Relaxed structures from a DFT study of interstitial Na in AlP (F-43m)

They can include metastable forms and reference structures, such as a clean host or a free molecule. Learned potentials proposed many of the starting structures, and made any amorphous part.

A periodic cell (Al27NaP27, charge +1), relaxed in r2SCAN:
55
Lattice="-8.2175 0 8.2175 0 8.2175 8.2175 -8.2175 8.2175 0" pbc="T T T"
Al -0.016 2.716 2.719
Al -2.751 5.463 2.73
Al -5.496 8.195 2.719
P -4.121 4.099 4.096
P -6.857 6.834 4.098
P -9.602 9.58 4.097
Al -8.228 8.205 5.436
Al -2.753 2.729 5.464
Al -5.487 5.463 5.466
Al -0.014 5.47 5.475
Al -2.742 8.197 5.475
Al -10.86 5.569 5.575
Al -5.588 10.84 5.568
P -6.857 4.097 6.833
P -4.119 6.833 6.835
P -12.337 9.578 6.83
P -9.601 12.315 6.832
P -9.545 6.889 6.89
P -6.906 9.529 6.882
Al -5.496 2.716 8.199
Al -8.228 5.43 8.204
Al -2.743 5.469 8.2
Al -10.998 8.206 8.206
Al -5.459 8.206 8.203
Al -0.009 8.2 8.208
Al -2.741 10.931 8.212
Al -8.23 10.97 8.204
Al -5.497 13.687 8.213
P -6.915 6.892 9.518
P -9.553 9.53 9.528
P -9.6 4.098 9.577
P -12.336 6.833 9.576
P -15.076 9.575 9.574
P -4.121 9.577 9.577
P -12.341 12.314 9.565
P -6.857 12.312 9.577
P -9.599 15.052 9.574
Al -5.598 5.574 10.836
Al -10.867 10.842 10.846
Al -2.741 8.209 10.936
Al -5.487 10.945 10.947
Al -8.221 13.689 10.936
Al -8.231 8.205 10.975
P -9.599 6.834 12.316
P -12.337 9.565 12.313
P -6.857 9.578 12.312
P -15.086 12.314 12.312
Na -12.339 12.32 12.314
P -9.587 12.316 12.316
P -12.335 15.066 12.314
Al -5.497 8.207 13.691
Al -8.223 10.932 13.692
P -9.595 9.571 15.056
P -12.336 12.312 15.065
P -15.076 15.054 15.055

A periodic cell (Al27NaP27, charge +1), relaxed in r2SCAN:
55
Lattice="-8.2175 0 8.2175 0 8.2175 8.2175 -8.2175 8.2175 0" pbc="T T T"
Al -0.04 0.034 0.043
Al -2.697 2.691 0.046
Al -5.474 5.478 0.099
Al -2.702 0.034 2.704
Al -5.473 2.743 2.747
Al -0.043 2.691 2.7
Al -8.214 5.48 2.749
Al -2.745 5.469 2.748
Al -5.485 8.209 2.75
P -4.112 4.111 4.115
P -6.847 6.845 4.114
P -9.589 9.584 4.123
Al -5.479 0.098 5.481
Al -8.214 2.744 5.488
Al -2.744 2.742 5.476
Al -10.865 5.475 5.487
Al -5.479 5.476 5.48
Al -0.097 5.479 5.476
Al -8.212 8.209 5.476
Al -2.748 8.21 5.486
Al -5.479 10.863 5.481
P -6.847 4.112 6.848
P -4.112 6.845 6.848
P -9.57 6.863 6.866
P -12.311 9.606 6.867
P -6.862 9.571 6.863
P -9.604 12.316 6.864
Al -5.486 2.743 8.216
Al -8.213 5.468 8.214
Al -2.747 5.481 8.216
Al -10.952 8.221 8.225
Al -5.474 8.209 8.213
Al -8.219 10.954 8.221
P -9.588 4.119 9.59
P -12.311 6.865 9.609
P -6.867 6.864 9.57
P -15.055 9.585 9.59
P -9.589 9.594 9.588
P -4.122 9.585 9.591
P -12.316 12.314 9.575
P -6.862 12.315 9.606
P -9.589 15.053 9.591
Al -5.486 5.477 10.864
Al -8.224 8.222 10.953
Al -10.956 10.954 10.958
P -9.607 6.867 12.311
P -12.315 9.572 12.316
P -6.866 9.607 12.313
P -15.124 12.273 12.272
P -9.574 12.314 12.318
P -12.281 15.116 12.282
Na -13.7 13.695 13.7
P -9.588 9.585 15.057
P -12.27 12.27 15.127
P -15.115 15.117 15.118

A periodic cell (Al64NaP64, charge +1), relaxed in r2SCAN:
129
Lattice="-10.9567 0 10.9567 0 10.9567 10.9567 -10.9567 10.9567 0" pbc="T T T"
Al -0.004 0.003 0.005
Al -2.735 2.734 0.005
Al -5.469 5.468 0.008
Al -8.225 8.224 0.007
Al -2.735 0.001 2.737
Al -5.471 2.738 2.741
Al -0.002 2.734 2.737
Al -8.215 5.48 2.743
Al -2.74 5.469 2.741
Al -10.956 8.222 2.741
Al -5.48 8.215 2.742
Al -8.224 10.954 2.741
P -4.111 4.111 4.112
P -6.848 6.848 4.11
P -9.584 9.584 4.112
P -12.326 12.326 4.109
Al -5.47 0.007 5.471
Al -8.216 2.742 5.481
Al -2.74 2.738 5.473
Al -10.954 5.48 5.482
Al -5.48 5.48 5.481
Al -0.008 5.469 5.47
Al -13.689 8.225 5.471
Al -8.216 8.214 5.481
Al -2.742 8.215 5.48
Al -10.956 10.954 5.471
Al -5.48 10.953 5.482
Al -8.226 13.687 5.471
P -6.848 4.109 6.848
P -9.586 6.848 6.849
P -4.109 6.848 6.848
P -12.323 9.586 6.847
P -6.848 9.586 6.849
P -15.067 12.33 6.848
P -9.586 12.323 6.846
P -12.33 15.067 6.847
Al -8.225 0.005 8.225
Al -10.956 2.738 8.225
Al -5.481 2.741 8.217
Al -13.69 5.47 8.226
Al -8.216 5.478 8.216
Al -2.742 5.48 8.217
Al -10.954 8.214 8.217
Al -5.479 8.215 8.216
Al -0.004 8.224 8.225
Al -13.669 10.982 8.202
Al -8.215 10.954 8.216
Al -2.74 10.954 8.224
Al -10.981 13.67 8.201
Al -5.471 13.69 8.226
Al -16.316 8.335 8.338
Al -8.332 16.318 8.335
P -9.585 4.111 9.585
P -12.324 6.845 9.587
P -6.849 6.849 9.586
P -9.581 9.581 9.581
P -4.111 9.584 9.585
P -17.807 12.328 9.586
P -12.326 12.328 9.597
P -6.845 12.324 9.587
P -15.071 15.072 9.583
P -12.328 17.807 9.585
P -14.993 9.658 9.659
P -9.655 14.996 9.656
Al -10.947 10.948 10.948
Al -8.224 2.738 10.956
Al -10.956 5.469 10.957
Al -5.481 5.48 10.954
Al -13.67 8.199 10.983
Al -8.216 8.215 10.955
Al -2.739 8.222 10.956
Al -16.452 10.98 10.982
Al -5.471 10.954 10.957
Al -13.704 13.704 10.95
Al -8.199 13.671 10.981
Al -10.98 16.451 10.981
P -12.326 4.107 12.327
P -15.066 6.846 12.33
P -9.588 6.846 12.323
P -17.806 9.586 12.329
P -12.327 9.598 12.326
P -6.846 9.587 12.324
P -20.543 12.326 12.327
P -15.057 12.326 12.327
P -9.596 12.328 12.326
P -4.108 12.325 12.328
P -17.807 15.067 12.324
P -12.326 15.06 12.326
P -6.846 15.066 12.33
P -15.068 17.807 12.324
P -9.585 17.806 12.329
P -12.327 20.543 12.327
Al -8.226 5.47 13.689
Al -10.983 8.2 13.67
Al -5.472 8.224 13.691
Al -13.705 10.949 13.706
Al -8.201 10.982 13.67
Al -16.452 13.67 13.671
Al -10.95 13.704 13.704
Al -13.672 16.451 13.672
P -9.66 9.659 14.992
P -14.996 14.995 14.997
P -12.329 6.847 15.066
P -15.072 9.582 15.071
P -17.806 12.323 15.067
P -12.326 12.327 15.058
P -6.847 12.33 15.067
P -20.545 15.064 15.064
P -9.582 15.071 15.071
P -17.807 17.804 15.063
P -12.323 17.806 15.068
P -15.065 20.545 15.064
Al -8.337 8.337 16.317
Al -16.318 16.317 16.32
Al -10.982 10.98 16.452
Al -13.671 13.67 16.454
P -12.329 9.585 17.807
P -15.067 12.324 17.808
P -9.586 12.328 17.807
P -17.806 15.062 17.804
P -12.324 15.067 17.808
P -20.548 17.803 17.803
Na -17.805 17.808 17.805
P -15.061 17.805 17.805
P -17.803 20.549 17.805
P -12.326 12.326 20.544
P -15.063 15.062 20.547
P -17.803 17.805 20.55
P -20.546 20.547 20.547

A periodic cell (Al27NaP27, charge +1), relaxed in HSE06:
55
Lattice="-8.2175 0 8.2175 0 8.2175 8.2175 -8.2175 8.2175 0" pbc="T T T"
Al -0.013 2.716 2.72
Al -2.752 5.462 2.729
Al -5.496 8.198 2.72
P -4.12 4.099 4.096
P -6.856 6.832 4.094
P -9.604 9.581 4.093
Al -8.228 8.206 5.429
Al -2.753 2.729 5.463
Al -5.487 5.462 5.464
Al -0.012 5.469 5.472
Al -2.742 8.199 5.474
Al -10.855 5.574 5.579
Al -5.592 10.836 5.572
P -6.855 4.094 6.831
P -4.117 6.832 6.832
P -12.341 9.581 6.829
P -9.603 12.318 6.83
P -9.536 6.898 6.898
P -6.914 9.521 6.891
Al -5.496 2.717 8.203
Al -8.229 5.423 8.205
Al -2.743 5.469 8.203
Al -11.005 8.206 8.206
Al -5.451 8.206 8.204
Al -0.01 8.2 8.207
Al -2.742 10.933 8.208
Al -8.229 10.978 8.205
Al -5.495 13.687 8.209
P -6.924 6.901 9.51
P -9.543 9.52 9.52
P -9.602 4.094 9.579
P -12.339 6.832 9.578
P -15.077 9.574 9.574
P -4.116 9.581 9.581
P -12.34 12.315 9.57
P -6.854 12.317 9.58
P -9.598 15.053 9.575
Al -5.603 5.577 10.83
Al -10.863 10.836 10.841
Al -2.743 8.204 10.938
Al -5.486 10.946 10.948
Al -8.226 13.687 10.938
Al -8.23 8.206 10.983
P -9.602 6.832 12.317
P -12.337 9.57 12.314
P -6.853 9.581 12.318
P -15.081 12.314 12.311
Na -12.339 12.32 12.313
P -9.593 12.314 12.316
P -12.337 15.059 12.314
Al -5.496 8.204 13.69
Al -8.226 10.934 13.691
P -9.596 9.572 15.055
P -12.334 12.314 15.059
P -15.077 15.053 15.054

A periodic cell (Al27NaP27, net moment 1 μB), relaxed in HSE06:
55
Lattice="-8.2175 0 8.2175 0 8.2175 8.2175 -8.2175 8.2175 0" pbc="T T T"
Al -0.013 2.713 2.723
Al -2.746 5.462 2.73
Al -5.501 8.199 2.723
P -4.12 4.099 4.097
P -6.855 6.834 4.091
P -9.601 9.581 4.102
Al -8.223 8.2 5.433
Al -2.747 2.727 5.467
Al -5.492 5.463 5.464
Al -0.012 5.465 5.474
Al -2.738 8.201 5.472
Al -10.848 5.564 5.577
Al -5.604 10.838 5.565
P -6.857 4.098 6.828
P -4.114 6.832 6.833
P -12.338 9.577 6.832
P -9.601 12.318 6.835
P -9.543 6.897 6.896
P -6.911 9.528 6.883
Al -5.5 2.718 8.201
Al -8.228 5.428 8.205
Al -10.995 8.203 8.212
Al -5.461 8.202 8.198
Al -0.01 8.201 8.207
Al -2.738 10.934 8.21
Al -8.229 10.97 8.205
Al -10.952 13.682 8.206
Al -5.505 13.683 8.206
P -6.917 6.901 9.511
P -9.546 9.528 9.528
P -9.6 4.098 9.581
P -12.342 6.833 9.578
P -15.075 9.579 9.571
P -4.12 9.577 9.578
P -12.337 12.315 9.568
P -6.856 12.317 9.575
P -9.596 15.058 9.576
Al -5.611 5.567 10.832
Al -10.851 10.838 10.849
Al -2.736 8.204 10.941
Al -5.492 10.943 10.944
Al -8.225 13.683 10.936
Al -8.234 8.2 10.98
P -9.602 6.834 12.321
P -12.338 9.573 12.314
P -6.856 9.581 12.309
P -15.087 12.321 12.307
Na -12.339 12.319 12.313
P -9.586 12.321 12.319
P -12.337 15.062 12.313
Al -5.503 8.203 13.687
Al -8.227 10.931 13.689
P -9.596 9.576 15.058
P -12.339 12.315 15.062
P -15.079 15.059 15.052

A periodic cell (Al27NaP27, charge +1), relaxed in DD-RSH-CAM:
55
Lattice="-8.2175 0 8.2175 0 8.2175 8.2175 -8.2175 8.2175 0" pbc="T T T"
Al -0.012 2.716 2.72
Al -2.752 5.462 2.729
Al -5.496 8.199 2.72
P -4.12 4.1 4.096
P -6.856 6.832 4.094
P -9.604 9.581 4.093
Al -8.228 8.206 5.429
Al -2.753 2.729 5.463
Al -5.487 5.462 5.464
Al -0.012 5.469 5.472
Al -2.742 8.2 5.474
Al -10.855 5.574 5.579
Al -5.591 10.837 5.571
P -6.855 4.094 6.831
P -4.117 6.832 6.832
P -12.341 9.581 6.829
P -9.603 12.318 6.83
P -9.536 6.899 6.898
P -6.913 9.521 6.891
Al -5.496 2.717 8.203
Al -8.229 5.423 8.205
Al -2.744 5.469 8.203
Al -11.005 8.206 8.206
Al -5.451 8.206 8.204
Al -0.01 8.199 8.207
Al -2.742 10.933 8.208
Al -8.229 10.977 8.205
Al -5.495 13.686 8.209
P -6.924 6.901 9.509
P -9.544 9.521 9.52
P -9.602 4.094 9.58
P -12.34 6.832 9.578
P -15.077 9.574 9.574
P -4.116 9.581 9.581
P -12.34 12.315 9.571
P -6.854 12.317 9.58
P -9.598 15.053 9.575
Al -5.603 5.577 10.831
Al -10.864 10.836 10.841
Al -2.743 8.204 10.938
Al -5.486 10.945 10.948
Al -8.226 13.686 10.938
Al -8.23 8.206 10.983
P -9.602 6.832 12.317
P -12.337 9.57 12.314
P -6.853 9.581 12.318
P -15.08 12.314 12.311
Na -12.339 12.32 12.313
P -9.594 12.315 12.316
P -12.337 15.058 12.314
Al -5.496 8.203 13.69
Al -8.227 10.934 13.691
P -9.596 9.572 15.055
P -12.334 12.315 15.058
P -15.077 15.053 15.054

A periodic cell (Al27NaP27, net moment 1 μB), relaxed in DD-RSH-CAM:
55
Lattice="-8.2175 0 8.2175 0 8.2175 8.2175 -8.2175 8.2175 0" pbc="T T T"
Al -0.013 2.713 2.723
Al -2.747 5.462 2.73
Al -5.5 8.199 2.723
P -4.12 4.099 4.097
P -6.855 6.834 4.091
P -9.602 9.581 4.101
Al -8.223 8.2 5.433
Al -2.747 2.726 5.467
Al -5.492 5.463 5.464
Al -0.012 5.465 5.474
Al -2.738 8.201 5.472
Al -10.849 5.563 5.577
Al -5.602 10.838 5.564
P -6.857 4.098 6.828
P -4.114 6.833 6.832
P -12.338 9.578 6.832
P -9.601 12.319 6.834
P -9.543 6.897 6.896
P -6.91 9.529 6.884
Al -5.499 2.717 8.201
Al -8.228 5.427 8.205
Al -10.995 8.202 8.212
Al -5.46 8.202 8.198
Al -0.01 8.201 8.207
Al -2.739 10.934 8.209
Al -8.229 10.97 8.205
Al -10.953 13.682 8.206
Al -5.504 13.683 8.206
P -6.917 6.901 9.511
P -9.546 9.529 9.527
P -9.6 4.098 9.581
P -12.342 6.833 9.578
P -15.075 9.579 9.572
P -4.119 9.578 9.578
P -12.337 12.315 9.568
P -6.856 12.317 9.575
P -9.596 15.058 9.576
Al -5.61 5.566 10.832
Al -10.853 10.838 10.849
Al -2.737 8.204 10.941
Al -5.492 10.943 10.944
Al -8.225 13.683 10.936
Al -8.234 8.2 10.98
P -9.602 6.834 12.321
P -12.338 9.574 12.314
P -6.856 9.581 12.31
P -15.086 12.321 12.307
Na -12.339 12.319 12.313
P -9.587 12.321 12.319
P -12.337 15.061 12.313
Al -5.502 8.203 13.687
Al -8.227 10.931 13.689
P -9.596 9.577 15.057
P -12.339 12.315 15.062
P -15.079 15.059 15.052
